Relaxed structures from a DFT study of H on N's site in Si2ON2 (Cmc21)

They can include metastable forms and reference structures, such as a clean host or a free molecule. Learned potentials proposed many of the starting structures, and made any amorphous part.

A periodic cell (HN31O16Si32, charge -2), relaxed in r2SCAN:
80
Lattice="8.8846 -5.5009 0 -8.8846 -5.5009 0 0 -5.5009 -9.712" pbc="T T T"
Si 2.882 -12.9 -9.653
Si -1.572 -10.185 -9.711
Si 1.587 -10.142 -9.671
O -0.012 -15.347 -9.58
Si 2.852 -7.378 -9.609
O -4.421 -12.609 -9.472
O 4.466 -12.541 -9.492
Si -7.285 -10.143 -9.544
O -0.006 -9.842 -9.451
N -2.492 -14.46 -8.98
N -1.927 -11.705 -8.964
N 6.938 -11.711 -9.001
N -2.543 -8.963 -8.974
N 2.528 -14.366 -8.891
N 1.968 -11.638 -8.908
N 2.497 -8.912 -8.897
N -6.893 -11.644 -8.779
H -7.791 -9.888 -7.389
Si -1.563 -11.836 -7.289
Si -2.995 -9.118 -7.296
Si 6.049 -9.136 -7.303
Si -1.59 -6.434 -7.328
Si 1.603 -11.775 -7.233
Si 2.888 -9.063 -7.23
O -0.092 -7.005 -7.162
O -4.544 -9.46 -7.054
Si -6.218 -9.094 -7.099
O 0.013 -12.094 -7.026
O 4.474 -9.44 -7.041
Si 1.432 -6.296 -7.047
N 6.979 -10.395 -6.578
N -2.615 -7.594 -6.553
N -2.434 -13.127 -6.547
N 2.543 -12.947 -6.468
N -2.004 -10.338 -6.541
N 1.941 -10.275 -6.467
N 2.536 -7.598 -6.456
Si 1.779 -4.768 -5.198
Si -1.602 -10.178 -4.875
Si 6.099 -7.497 -4.871
Si -2.895 -7.413 -4.867
Si -1.414 -4.723 -4.927
Si 1.561 -10.145 -4.798
Si -6.023 -7.397 -4.782
Si 2.919 -7.443 -4.806
O 0.155 -4.391 -4.83
O -0.034 -9.84 -4.616
O 4.53 -7.272 -4.588
O -4.432 -7.027 -4.526
N -1.924 -11.705 -4.122
N 6.544 -8.988 -4.119
N -2.541 -8.946 -4.117
N -1.865 -6.217 -4.139
N 1.956 -11.629 -4.015
N -6.402 -8.885 -4.05
N 2.453 -8.915 -4.011
N 2.163 -6.121 -4.049
Si -1.504 -6.35 -2.457
Si -2.815 -3.616 -2.467
Si -2.896 -9.075 -2.438
Si 2.882 -9.066 -2.351
Si 1.669 -6.275 -2.435
Si 7.315 -6.331 -2.442
Si 2.831 -3.526 -2.408
Si -7.291 -6.275 -2.339
O 0.001 -12.085 -2.151
O 4.485 -9.4 -2.246
O 0.077 -6.632 -2.245
O -4.461 -9.327 -2.132
N -2.001 -10.341 -1.697
N -2.44 -7.581 -1.684
N 6.42 -7.605 -1.701
N -1.915 -4.854 -1.68
N -6.428 -7.541 -1.574
N 2.528 -7.541 -1.62
N 1.962 -4.787 -1.618
N 2.015 -10.308 -1.543
Si -2.857 -7.442 -0.013
Si 7.314 -4.7 -0.031
Si -2.875 -1.945 -0.033

A periodic cell (HN63O32Si64, charge +2), relaxed in r2SCAN:
160
Lattice="-8.8846 0 9.712 8.8846 0 9.712 -8.8846 11.0019 0" pbc="T T T"
N -6.671 7.83 0.929
Si -7.462 9.369 1.975
Si -2.879 1.929 2.417
Si -1.566 4.673 2.431
Si -5.957 7.383 2.515
O -8.913 9.705 2.526
O -4.406 7.044 2.555
N -1.932 0.667 3.142
N -2.489 3.429 3.181
N -6.94 6.202 3.23
N -6.383 8.917 3.204
H 2.075 0.961 3.37
Si -1.579 0.835 4.813
O 0.026 1.212 4.906
Si -6.007 3.62 4.879
Si -2.858 3.588 4.855
Si -1.579 6.339 4.867
Si -7.327 6.366 4.9
Si -11.759 9.099 4.859
Si -6.03 9.126 4.869
Si 1.591 0.931 4.961
O -4.428 3.919 5.114
O -8.9 6.691 5.102
O -4.455 9.434 5.066
N -6.402 2.117 5.632
N -2.474 2.071 5.604
N -1.926 4.821 5.616
N -6.927 4.866 5.641
N -6.418 7.634 5.634
N -2.533 7.572 5.6
N -10.789 10.334 5.59
N -6.916 10.409 5.601
N 2.504 2.165 5.654
Si -2.871 1.931 7.278
Si -6.018 1.963 7.299
Si 2.88 2.003 7.342
Si -10.449 4.686 7.285
Si -7.312 4.71 7.308
Si -1.582 4.692 7.297
Si 1.566 4.759 7.332
Si -11.749 7.436 7.284
Si -2.894 7.438 7.274
Si -6.029 7.473 7.303
Si -10.447 10.197 7.273
Si -7.302 10.237 7.302
Si -1.577 10.181 7.287
O -4.447 1.619 7.528
O -8.878 4.368 7.546
O -4.465 7.131 7.532
O -8.869 9.899 7.503
O 4.438 1.64 7.557
O 0.001 4.416 7.571
N -1.944 0.695 8.037
N 1.929 0.755 8.047
N -2.501 3.437 8.044
N -10.822 6.197 8.034
N -1.984 6.196 8.042
N -11.357 8.948 8.03
N -2.514 8.943 8.031
N -6.388 8.994 8.045
N -6.953 0.734 8.076
N -6.384 3.47 8.069
N 2.506 3.52 8.073
N -6.947 6.227 8.055
N 1.932 6.282 8.104
Si -1.577 0.847 9.713
Si 7.281 0.838 9.706
Si -7.35 0.883 9.742
Si 1.558 0.899 9.732
Si -11.755 3.601 9.713
Si -6.029 3.638 9.729
Si -2.881 3.575 9.717
Si 2.877 3.665 9.747
Si -10.434 6.326 9.704
Si -1.65 6.339 9.715
Si -7.306 6.383 9.726
Si -11.688 9.078 9.706
Si -6.035 9.142 9.726
Si -2.912 9.09 9.695
Si -14.83 9.192 9.65
Si 1.477 6.413 9.754
O -8.915 1.15 10.007
O -0.017 1.216 9.962
O -4.454 3.891 9.998
O 4.452 3.965 9.983
O -8.876 6.677 9.968
O -0.084 6.708 9.991
O -13.281 9.345 9.975
O -4.465 9.462 9.957
N -1.972 10.322 10.439
N -6.441 2.124 10.533
N -2.534 2.062 10.478
N 6.361 2.08 10.457
N 2.476 2.153 10.485
N -10.804 4.823 10.468
N -1.968 4.823 10.471
N -6.929 4.878 10.495
N 1.975 4.945 10.508
N -11.335 7.577 10.458
N -6.399 7.632 10.481
N -2.571 7.579 10.466
N -10.807 10.335 10.468
N -15.792 10.377 10.453
N -6.954 10.389 10.478
Si -5.925 2.117 12.138
Si -1.59 4.685 12.142
Si -11.702 7.426 12.122
Si -2.912 7.424 12.146
Si -10.451 10.182 12.145
Si -1.627 10.151 12.1
Si -2.86 1.922 12.156
Si 2.866 1.968 12.155
Si 1.563 4.702 12.172
Si -7.335 4.755 12.157
Si -6.034 7.482 12.157
Si -7.318 10.227 12.155
O -4.462 1.57 12.449
O 4.435 1.615 12.391
O -8.877 4.346 12.405
O -0.01 4.373 12.379
O -4.478 7.104 12.415
O -8.883 9.87 12.404
N -1.954 0.683 12.906
N 1.926 0.739 12.906
N -2.519 3.439 12.898
N -6.373 3.524 12.942
N 2.505 3.478 12.916
N -10.811 6.185 12.9
N -1.961 6.195 12.892
N -6.98 6.251 12.918
N -11.389 8.937 12.888
N -2.531 8.936 12.894
N -6.377 8.995 12.909
Si -1.58 0.838 14.58
Si 1.559 0.881 14.579
Si -2.858 3.595 14.58
Si -5.998 3.686 14.627
Si -1.584 6.346 14.566
Si -7.334 6.404 14.594
Si -11.76 9.089 14.564
Si -6.008 9.146 14.582
O -0.016 1.187 14.83
O -4.424 3.961 14.84
O -4.434 9.46 14.841
O -8.904 6.706 14.85
N -2.523 2.075 15.325
N -1.921 4.83 15.32
N -6.389 7.633 15.336
N -2.518 7.583 15.319
N -10.829 10.324 15.324
N -6.943 10.379 15.342
N -6.937 4.906 15.37
Si -2.87 1.946 17.004
Si -6.003 7.473 16.997
Si -7.325 10.232 17.005
O -4.442 7.131 17.271
O -8.884 9.867 17.267
N -1.945 0.697 17.743
N -6.354 8.995 17.74
N -2.5 3.455 17.752

A periodic cell (HN63O32Si64), relaxed in r2SCAN:
160
Lattice="-8.8846 0 9.712 8.8846 0 9.712 -8.8846 11.0019 0" pbc="T T T"
N -6.393 7.568 0.787
Si -7.611 9.848 2.339
Si -2.848 1.884 2.425
Si -1.558 4.65 2.438
O -9.128 9.29 2.4
Si -6.006 7.396 2.453
O -4.433 7.107 2.698
H 1.031 0.094 3.032
N -1.892 0.612 3.134
N -2.468 3.391 3.189
N -6.932 6.169 3.219
N -6.455 8.902 3.183
Si 1.74 0.99 4.699
Si -1.478 0.81 4.805
Si -6.034 9.113 4.836
O 0.106 1.202 4.893
Si -2.838 3.541 4.861
Si -6.004 3.582 4.897
Si -7.309 6.34 4.889
Si -1.59 6.315 4.869
Si -11.787 9.088 4.877
O -4.447 9.391 5.031
O -4.415 3.845 5.119
O -8.887 6.658 5.099
N -6.862 10.448 5.533
N -2.425 2.033 5.604
N -1.939 4.8 5.622
N -2.534 7.55 5.606
N -6.421 7.62 5.627
N -10.774 10.31 5.578
N -6.419 2.093 5.672
N 2.525 2.191 5.67
N -6.901 4.842 5.664
Si -7.282 10.258 7.217
Si -6.021 1.927 7.343
Si -2.856 1.901 7.274
Si 2.874 1.983 7.323
Si -10.439 4.673 7.294
Si -7.291 4.677 7.339
Si -1.586 4.664 7.302
Si 1.559 4.712 7.327
Si -11.754 7.422 7.292
Si -2.896 7.412 7.279
Si -6.041 7.46 7.296
Si -10.434 10.173 7.266
Si -1.582 10.167 7.291
O -4.437 1.592 7.507
O -4.471 7.11 7.529
O -8.848 9.892 7.45
O 4.439 1.627 7.577
O -8.869 4.354 7.56
O -0.01 4.362 7.563
N -1.939 0.666 8.044
N 1.942 0.731 8.046
N -2.512 3.414 8.049
N -10.83 6.179 8.045
N -1.975 6.174 8.049
N -11.355 8.932 8.039
N -2.52 8.921 8.026
N -6.408 8.986 8.017
N -6.93 0.69 8.134
N -6.398 3.42 8.132
N 2.5 3.484 8.085
N -6.944 6.206 8.068
N 1.923 6.219 8.079
Si -1.573 0.822 9.721
Si 7.269 0.806 9.712
Si 1.568 0.86 9.724
Si -2.894 3.55 9.728
Si -11.757 3.579 9.721
Si -10.462 6.318 9.719
Si -7.322 6.344 9.738
Si -1.606 6.322 9.726
Si 1.546 6.34 9.748
Si -14.887 9.076 9.739
Si -11.74 9.077 9.715
Si -6.07 9.109 9.703
Si -2.933 9.054 9.687
Si -7.338 0.81 9.816
Si -6.056 3.543 9.824
Si 2.873 3.607 9.753
O -4.494 9.388 9.934
O -8.928 1.079 10.012
O -0.007 1.184 9.959
O -4.468 3.828 10.018
O 4.448 3.932 9.988
O -0.032 6.65 9.982
O -8.897 6.652 9.973
O -13.315 9.409 9.968
N -2.066 10.319 10.439
N -2.522 2.041 10.486
N 2.506 2.088 10.496
N 6.368 2.064 10.463
N -10.816 4.806 10.478
N -6.937 4.849 10.518
N -1.97 4.804 10.475
N 1.934 4.834 10.506
N -11.393 7.558 10.468
N -6.441 7.614 10.487
N -2.556 7.555 10.472
N -15.87 10.266 10.503
N -10.802 10.306 10.473
N -6.957 10.356 10.486
N -6.487 2.057 10.662
Si -1.593 4.666 12.15
Si -11.741 7.412 12.145
Si -2.947 7.389 12.147
Si -1.695 10.059 12.087
Si -2.896 1.907 12.164
Si 2.886 1.93 12.17
Si -7.313 4.732 12.192
Si 1.562 4.667 12.177
Si -6.057 7.461 12.16
Si -10.441 10.17 12.151
Si -7.301 10.206 12.167
O 4.46 1.579 12.412
Si -6.054 1.958 12.382
O -8.872 4.33 12.417
O -0.016 4.351 12.408
O -4.51 7.016 12.374
O -8.869 9.863 12.415
O -4.465 1.573 12.462
N -1.952 0.671 12.907
N 1.946 0.707 12.935
N -2.519 3.424 12.908
N 2.505 3.436 12.932
N -10.828 6.16 12.902
N -1.972 6.181 12.901
N -7.022 6.262 12.927
N -11.354 8.916 12.895
N -2.688 8.923 12.899
N -6.356 8.98 12.93
N -6.313 3.573 12.962
Si -1.591 0.823 14.581
Si 1.555 0.855 14.607
Si -2.859 3.59 14.588
Si -5.976 3.698 14.641
Si -1.575 6.332 14.57
Si -7.347 6.391 14.608
Si -11.754 9.065 14.561
Si -6.018 9.124 14.617
O -0.023 1.165 14.832
O -4.402 4.003 14.886
O -8.92 6.689 14.866
O -4.452 9.446 14.926
N -2.525 2.065 15.329
N -1.9 4.813 15.327
N -2.513 7.567 15.327
N -10.834 10.306 15.328
N -6.944 4.9 15.376
N -6.404 7.615 15.357
N -6.954 10.357 15.375
Si -2.877 1.931 17.007
Si -6.021 7.444 17.025
Si -7.318 10.197 17.053
O -4.446 7.117 17.265
O -8.893 9.859 17.274
N -1.951 0.681 17.744
N -2.491 3.438 17.759
N -6.382 8.95 17.783

A periodic cell (HN63O32Si64, charge -2), relaxed in r2SCAN:
160
Lattice="-8.8846 0 9.712 8.8846 0 9.712 -8.8846 11.0019 0" pbc="T T T"
Si -2.883 3.569 0.007
N -6.379 7.552 0.796
H 0.955 0.909 2.272
Si -2.859 1.889 2.43
Si -1.562 4.657 2.436
Si -6.027 7.424 2.475
O -9.014 9.513 2.565
Si -7.506 10.248 2.635
O -4.442 7.059 2.685
N -1.948 0.628 3.158
N -2.477 3.403 3.187
N -6.936 6.155 3.224
N -6.419 8.888 3.226
Si 1.725 0.701 4.468
Si -1.45 0.805 4.804
O 0.122 1.136 4.869
Si -2.832 3.535 4.866
Si -6.007 3.562 4.909
Si -7.302 6.325 4.893
Si -1.576 6.314 4.872
Si -11.764 9.091 4.873
Si -6.022 9.073 4.869
Si -2.869 9.056 4.862
O -4.414 3.825 5.125
O -8.884 6.631 5.127
O -4.428 9.355 5.107
N -2.398 2.037 5.61
N 2.486 2.077 5.598
N -1.94 4.803 5.622
N -2.507 7.546 5.624
N -10.776 10.31 5.599
N -6.418 2.074 5.683
N -6.916 4.817 5.658
N -6.391 7.56 5.654
N -6.826 10.35 5.653
Si 2.824 1.928 7.244
Si -2.836 1.903 7.274
Si -7.295 4.674 7.332
Si -1.572 4.665 7.299
Si 1.576 4.685 7.316
Si -11.757 7.427 7.294
Si -6.03 7.44 7.318
Si -2.885 7.409 7.295
Si -10.423 10.169 7.281
Si -7.277 10.215 7.268
Si -1.589 10.173 7.291
Si -6.016 1.915 7.365
O -4.418 1.606 7.495
O -8.854 9.855 7.521
O 4.404 1.619 7.561
O -8.879 4.354 7.553
O -0.001 4.366 7.557
O -4.455 7.096 7.561
N -2.482 3.413 8.048
N -10.838 6.175 8.047
N -11.359 8.931 8.048
N -2.51 8.919 8.039
N -1.926 0.668 8.054
N 1.932 0.702 8.076
N -6.367 3.447 8.092
N 2.477 3.432 8.068
N -6.95 6.197 8.077
N -1.96 6.17 8.057
N 1.945 6.188 8.087
N -6.402 8.945 8.077
N -6.905 0.684 8.161
Si -1.581 0.824 9.733
Si 1.565 0.842 9.736
Si 7.286 0.818 9.695
Si -2.874 3.57 9.722
Si 2.856 3.575 9.731
Si -10.468 6.318 9.721
Si -7.321 6.346 9.746
Si -1.58 6.32 9.732
Si -11.758 9.073 9.722
Si -6.043 9.095 9.74
Si -2.894 9.065 9.71
O -8.923 1.172 9.832
Si -6.004 3.59 9.781
Si 1.572 6.331 9.759
Si -14.926 9.107 9.818
Si -7.322 0.839 9.892
O -0.011 1.165 9.998
O 4.432 3.908 9.97
O -4.426 3.966 9.959
O -0.01 6.647 9.976
O -8.902 6.657 9.97
O -13.322 9.39 9.976
O -4.463 9.387 9.972
N -1.998 10.319 10.449
N -6.372 2.118 10.539
N -2.527 2.056 10.479
N 2.489 2.075 10.51
N 6.36 2.057 10.465
N -10.833 4.806 10.475
N -1.926 4.801 10.481
N 1.93 4.808 10.505
N -6.93 4.861 10.506
N -11.391 7.557 10.475
N -6.429 7.604 10.514
N -2.529 7.553 10.479
N -10.817 10.306 10.479
N -6.945 10.343 10.512
N -15.813 10.326 10.617
Si -1.614 10.104 12.116
Si -2.947 1.915 12.156
Si 2.871 1.924 12.18
Si -7.299 4.727 12.182
Si -1.581 4.658 12.161
Si 1.57 4.661 12.182
Si -11.764 7.404 12.15
Si -2.913 7.405 12.156
Si -6.043 7.451 12.184
Si -10.464 10.171 12.156
Si -7.309 10.194 12.186
Si -6.165 1.93 12.313
O -4.5 1.62 12.415
O 4.445 1.594 12.408
O -0.007 4.333 12.424
O -8.875 4.361 12.392
O -4.483 7.044 12.39
O -8.885 9.867 12.421
N -1.978 0.676 12.9
N 1.941 0.695 12.95
N -2.519 3.427 12.909
N 2.502 3.425 12.944
N -6.316 3.58 12.926
N -10.826 6.165 12.908
N -1.956 6.179 12.907
N -7.012 6.259 12.936
N -11.369 8.91 12.903
N -2.625 8.931 12.896
N -6.364 8.97 12.95
Si -1.603 0.825 14.572
Si 1.554 0.84 14.626
Si -6.021 3.586 14.61
Si -2.896 3.582 14.581
Si -1.572 6.322 14.581
Si -7.323 6.355 14.621
Si -6.019 9.109 14.638
O -0.029 1.159 14.819
O -4.44 3.959 14.876
O -8.902 6.664 14.87
O -4.443 9.423 14.91
N -2.533 2.062 15.328
N -1.931 4.806 15.332
N -2.505 7.566 15.331
N -10.824 10.303 15.322
N -6.934 4.856 15.369
N -6.404 7.601 15.384
N -6.952 10.343 15.397
Si -2.918 1.92 16.999
Si -1.569 4.662 17.006
Si -6.03 7.452 17.063
Si -7.312 10.211 17.092
O -4.447 7.128 17.27
O -8.9 9.886 17.276
N -2.01 0.667 17.742
N -2.507 3.427 17.757
N -6.414 8.944 17.836

A periodic cell (HN63O32Si64, charge -1, atomic moments summing to 0.5 μB), relaxed in r2SCAN:
160
Lattice="-8.8846 0 9.712 8.8846 0 9.712 -8.8846 11.0019 0" pbc="T T T"
N -6.386 7.567 0.776
H 0.763 0.623 2.357
Si -2.86 1.887 2.423
Si -1.566 4.654 2.43
Si -6.037 7.459 2.455
Si -7.556 10.198 2.497
O -9.036 9.458 2.622
O -4.455 7.124 2.692
N -1.942 0.624 3.151
N -2.474 3.397 3.182
N -6.939 6.187 3.206
N -6.436 8.96 3.192
Si 1.749 0.813 4.598
Si -1.465 0.802 4.799
Si -6.02 9.097 4.843
O 0.121 1.13 4.851
Si -2.829 3.536 4.858
Si -5.999 3.574 4.888
Si -7.301 6.337 4.879
Si -1.585 6.314 4.861
Si -11.771 9.085 4.868
O -4.409 3.826 5.119
O -8.881 6.636 5.118
O -4.429 9.38 5.067
N -2.391 2.039 5.606
N 2.5 2.105 5.608
N -6.898 4.832 5.646
N -1.939 4.803 5.616
N -2.516 7.549 5.612
N -6.394 7.589 5.627
N -10.777 10.308 5.588
N -6.837 10.379 5.619
N -6.412 2.083 5.658
Si -6.005 1.922 7.33
Si -2.834 1.902 7.268
Si 2.843 1.944 7.269
Si -7.288 4.675 7.32
Si -1.577 4.664 7.294
Si 1.568 4.695 7.309
Si -11.753 7.42 7.286
Si -6.026 7.447 7.297
Si -2.882 7.41 7.284
Si -10.428 10.164 7.271
Si -7.279 10.221 7.258
Si -1.579 10.168 7.285
O -4.416 1.6 7.482
O 4.417 1.621 7.548
O -8.869 4.351 7.539
O -0.004 4.36 7.549
O -4.455 7.101 7.54
O -8.852 9.86 7.495
N -1.926 0.664 8.045
N -2.492 3.413 8.045
N -10.831 6.173 8.04
N -1.962 6.169 8.048
N -11.361 8.928 8.038
N -2.498 8.915 8.033
N -6.39 8.958 8.05
N -6.896 0.682 8.115
N 1.933 0.711 8.058
N -6.376 3.431 8.095
N 2.488 3.45 8.056
N -6.942 6.199 8.06
N 1.938 6.2 8.068
Si -1.572 0.816 9.723
Si 1.571 0.847 9.727
Si 7.292 0.814 9.694
Si -11.757 3.567 9.711
Si -2.88 3.557 9.721
Si 2.867 3.589 9.725
Si -10.464 6.318 9.715
Si -7.317 6.344 9.73
Si -1.585 6.317 9.723
Si 1.567 6.338 9.741
Si -11.754 9.072 9.712
Si -6.031 9.098 9.72
Si -2.885 9.062 9.702
Si -7.323 0.823 9.807
O -8.913 1.173 9.846
Si -6.029 3.563 9.786
Si -14.912 9.095 9.763
O -0.005 1.163 9.982
O -4.445 3.887 9.984
O 4.444 3.913 9.959
O -0.014 6.645 9.968
O -8.896 6.656 9.964
O -13.322 9.407 9.961
O -4.453 9.395 9.954
N -1.971 10.308 10.447
N -2.519 2.044 10.476
N 2.496 2.084 10.492
N 6.367 2.052 10.459
N -10.823 4.803 10.468
N -6.935 4.849 10.497
N -1.946 4.8 10.473
N 1.941 4.824 10.491
N -11.399 7.554 10.465
N -6.418 7.602 10.49
N -2.527 7.553 10.473
N -15.845 10.304 10.535
N -10.81 10.3 10.471
N -6.933 10.345 10.491
N -6.427 2.08 10.58
Si -1.577 4.663 12.15
Si -11.765 7.413 12.142
Si -2.921 7.397 12.147
Si -1.631 10.089 12.121
Si -10.444 10.165 12.147
Si -2.905 1.909 12.154
Si 2.875 1.934 12.163
Si -7.309 4.72 12.171
Si 1.575 4.681 12.166
Si -6.039 7.446 12.162
Si -7.295 10.196 12.166
Si -6.085 1.935 12.318
O -4.469 1.598 12.434
O 4.446 1.592 12.4
O -8.878 4.349 12.396
O -0.001 4.348 12.403
O -4.486 7.019 12.374
O -8.867 9.857 12.405
N -1.954 0.67 12.897
N 1.943 0.703 12.928
N -2.507 3.424 12.902
N 2.509 3.442 12.925
N -6.325 3.555 12.927
N -10.843 6.161 12.898
N -7.007 6.248 12.918
N -1.956 6.179 12.9
N -11.353 8.912 12.895
N -2.652 8.927 12.889
N -6.349 8.969 12.926
Si -1.588 0.82 14.571
Si 1.559 0.845 14.603
Si -6.006 3.625 14.609
Si -2.877 3.581 14.577
Si -1.568 6.324 14.572
Si -7.333 6.362 14.599
Si -11.748 9.061 14.562
Si -6.013 9.108 14.614
O -0.019 1.163 14.822
O -8.909 6.668 14.848
O -4.427 3.959 14.863
O -4.444 9.424 14.913
N -2.526 2.058 15.32
N -1.921 4.807 15.324
N -2.502 7.564 15.323
N -10.819 10.301 15.319
N -6.942 4.863 15.356
N -6.402 7.598 15.355
N -6.949 10.344 15.364
Si -2.898 1.918 16.994
Si -1.559 4.663 16.998
Si -6.022 7.443 17.029
Si -7.305 10.199 17.05
O -4.444 7.113 17.252
O -8.887 9.883 17.267
N -1.993 0.664 17.739
N -2.493 3.424 17.75
N -6.393 8.943 17.791

A periodic cell (HN63O32Si64, charge +1, atomic moments summing to 0.5 μB), relaxed in r2SCAN:
160
Lattice="-8.8846 0 9.712 8.8846 0 9.712 -8.8846 11.0019 0" pbc="T T T"
N -6.39 7.579 0.773
Si -2.88 1.921 2.416
Si -1.572 4.668 2.43
Si -5.989 7.385 2.434
Si -7.471 9.921 2.364
O -9.023 9.615 2.586
O -4.423 7.083 2.681
H 1.571 0.252 3.13
N -1.948 0.661 3.149
N -2.493 3.421 3.181
N -6.941 6.18 3.195
N -6.397 8.899 3.185
Si -1.556 0.824 4.813
Si 1.636 0.915 4.846
Si -6.009 9.085 4.849
O 0.05 1.19 4.897
Si -6.013 3.59 4.873
Si -2.859 3.571 4.855
Si -7.317 6.342 4.866
Si -1.582 6.326 4.863
Si -11.776 9.087 4.866
O -4.433 3.884 5.11
O -8.89 6.671 5.091
O -4.44 9.408 5.071
N -6.403 2.089 5.638
N -2.456 2.061 5.605
N 2.515 2.145 5.63
N -6.928 4.841 5.631
N -1.941 4.813 5.616
N -6.405 7.599 5.62
N -2.519 7.563 5.606
N -10.794 10.322 5.584
N -6.892 10.393 5.56
Si -6.019 1.93 7.308
Si -2.866 1.917 7.276
Si 2.884 1.962 7.313
Si -7.31 4.685 7.302
Si -1.582 4.675 7.294
Si 1.558 4.707 7.308
Si -11.757 7.429 7.285
Si -6.025 7.445 7.29
Si -2.883 7.422 7.279
Si -10.448 10.18 7.268
Si -7.295 10.216 7.256
Si -1.573 10.174 7.289
O -4.442 1.601 7.52
O 4.447 1.611 7.54
O -8.88 4.357 7.544
O -0.007 4.356 7.545
O -4.457 7.108 7.527
O -8.865 9.879 7.469
N -1.939 0.681 8.035
N 1.939 0.717 8.03
N -2.511 3.428 8.042
N -10.831 6.187 8.037
N -6.948 6.204 8.046
N -1.959 6.185 8.043
N -11.366 8.94 8.034
N -2.511 8.932 8.03
N -6.391 8.969 8.022
N -6.939 0.696 8.095
N -6.394 3.438 8.074
N 2.503 3.47 8.052
N 1.929 6.213 8.058
Si -1.573 0.829 9.71
Si 7.286 0.823 9.714
Si 1.565 0.856 9.713
Si -11.759 3.59 9.709
Si -6.04 3.597 9.742
Si -2.882 3.571 9.717
Si 2.87 3.607 9.729
Si -10.461 6.33 9.711
Si -1.592 6.332 9.717
Si 1.551 6.346 9.727
Si -7.323 6.358 9.714
Si -14.878 9.08 9.72
Si -11.74 9.085 9.71
Si -6.043 9.107 9.706
Si -2.908 9.067 9.693
Si -7.334 0.826 9.764
O -0.007 1.184 9.949
O -4.471 9.41 9.945
O -8.908 1.115 10.016
O -4.46 3.866 9.999
O 4.443 3.932 9.966
O -8.894 6.667 9.962
O -0.021 6.671 9.974
O -13.314 9.419 9.965
N -2.009 10.319 10.447
N -2.515 2.058 10.475
N 2.496 2.091 10.471
N 6.371 2.075 10.457
N -10.82 4.819 10.469
N -1.96 4.817 10.469
N 1.932 4.838 10.482
N -6.945 4.853 10.487
N -11.388 7.57 10.462
N -6.416 7.606 10.472
N -2.536 7.564 10.467
N -15.841 10.302 10.495
N -10.808 10.319 10.465
N -6.953 10.351 10.469
N -6.444 2.087 10.56
Si 2.865 1.937 12.147
Si -1.586 4.676 12.142
Si -11.736 7.421 12.138
Si -2.92 7.405 12.139
Si -6.039 7.46 12.145
Si -1.681 10.133 12.112
Si -10.444 10.171 12.14
Si -7.308 10.2 12.149
Si -2.853 1.912 12.151
Si -5.944 2.082 12.197
Si -7.339 4.747 12.153
Si 1.56 4.673 12.155
O -4.446 1.562 12.438
O 4.436 1.6 12.388
O -8.882 4.333 12.404
O -0.014 4.351 12.396
O -4.486 7.053 12.378
O -8.874 9.852 12.395
N -1.937 0.676 12.901
N 1.936 0.706 12.909
N -2.517 3.43 12.896
N 2.496 3.442 12.911
N -6.339 3.556 12.928
N -10.815 6.179 12.896
N -6.999 6.249 12.908
N -1.962 6.186 12.893
N -11.372 8.931 12.893
N -2.615 8.93 12.891
N -6.364 8.973 12.909
Si -1.573 0.827 14.577
Si 1.563 0.85 14.585
Si -2.855 3.587 14.577
Si -5.99 3.673 14.616
Si -1.577 6.338 14.564
Si -7.338 6.382 14.59
Si -11.746 9.076 14.565
Si -6.016 9.117 14.591
O -0.009 1.171 14.827
O -4.418 3.954 14.85
O -8.907 6.683 14.848
O -4.448 9.441 14.874
N -2.511 2.068 15.32
N -1.918 4.822 15.319
N -6.948 4.875 15.349
N -6.394 7.605 15.338
N -2.511 7.574 15.321
N -10.825 10.316 15.326
N -6.95 10.349 15.349
Si -2.864 1.932 16.998
Si -1.566 4.68 16.997
Si -6.018 7.444 17.009
Si -7.315 10.194 17.023
O -4.446 7.116 17.255
O -8.886 9.859 17.265
N -1.939 0.689 17.748
N -2.499 3.443 17.749
N -6.381 8.953 17.769

A periodic cell (HN31O16Si32), relaxed in r2SCAN:
80
Lattice="8.8846 -5.5009 0 -8.8846 -5.5009 0 0 -5.5009 -9.712" pbc="T T T"
Si -2.828 -12.947 -9.671
Si -1.546 -10.183 -9.691
Si 7.39 -10.169 -9.684
Si -2.794 -7.401 -9.662
O 0.082 -15.325 -9.497
O 4.504 -12.58 -9.479
O 0.038 -9.894 -9.476
O -4.408 -12.659 -9.442
N 2.613 -14.5 -9.075
N -6.913 -11.725 -9.105
N 1.983 -11.744 -8.985
N 2.539 -8.971 -8.989
N -2.414 -14.44 -8.902
N -1.933 -11.683 -8.924
N 7.032 -11.669 -8.893
N -2.424 -8.917 -8.926
Si -5.942 -9.292 -7.401
Si 1.814 -6.146 -7.394
Si 1.614 -11.918 -7.315
Si -1.541 -11.84 -7.256
Si -2.767 -9.068 -7.257
Si 2.91 -9.076 -7.313
Si 6.062 -9.075 -7.233
Si -1.417 -6.266 -7.222
O 0.031 -12.19 -7.046
O -4.35 -9.399 -7.023
O 4.483 -9.408 -7.043
O 0.207 -6.322 -7.032
N 2.01 -10.374 -6.575
N -6.421 -7.762 -6.598
N 2.567 -7.511 -6.589
N -2.494 -13.053 -6.487
N -1.874 -10.326 -6.501
N -2.303 -7.572 -6.494
N 6.996 -10.288 -6.428
H 1.077 -4.372 -6.023
Si 1.647 -10.221 -4.9
Si -5.998 -7.538 -4.938
Si -2.815 -7.461 -4.851
Si 2.852 -7.378 -4.893
Si -1.503 -10.195 -4.83
Si 5.97 -7.383 -4.823
O -4.417 -7.24 -4.745
Si -1.672 -4.652 -4.723
O 0.078 -9.908 -4.606
O 4.407 -6.977 -4.603
Si 1.309 -4.598 -4.625
N 2.019 -11.747 -4.175
N 2.555 -8.933 -4.172
N -1.928 -11.69 -4.071
N -6.394 -8.986 -4.086
N -2.405 -8.944 -4.07
N 6.247 -8.906 -4.061
N 1.843 -6.186 -4.138
O -0.195 -4.322 -4.083
N -2.027 -6.186 -4.035
Si 2.888 -9.08 -2.488
Si -7.254 -6.379 -2.501
Si -2.806 -9.108 -2.406
Si 1.558 -6.352 -2.435
Si -1.588 -6.335 -2.384
Si 7.368 -6.349 -2.409
Si -2.885 -3.561 -2.367
Si 2.933 -3.627 -2.435
O 0.059 -12.206 -2.233
O -4.382 -9.464 -2.212
O 4.434 -9.389 -2.113
O -0.011 -6.66 -2.147
N 1.952 -10.34 -1.791
N -6.308 -7.6 -1.727
N 2.518 -7.579 -1.72
N 1.983 -4.851 -1.684
N -1.881 -10.341 -1.639
N -2.474 -7.603 -1.63
N 6.448 -7.57 -1.625
N -1.971 -4.827 -1.634
Si -7.254 -4.699 -0.116
Si 2.916 -1.973 -0.054
Si 2.941 -7.449 -0.046
Si 1.609 -4.72 -0.008
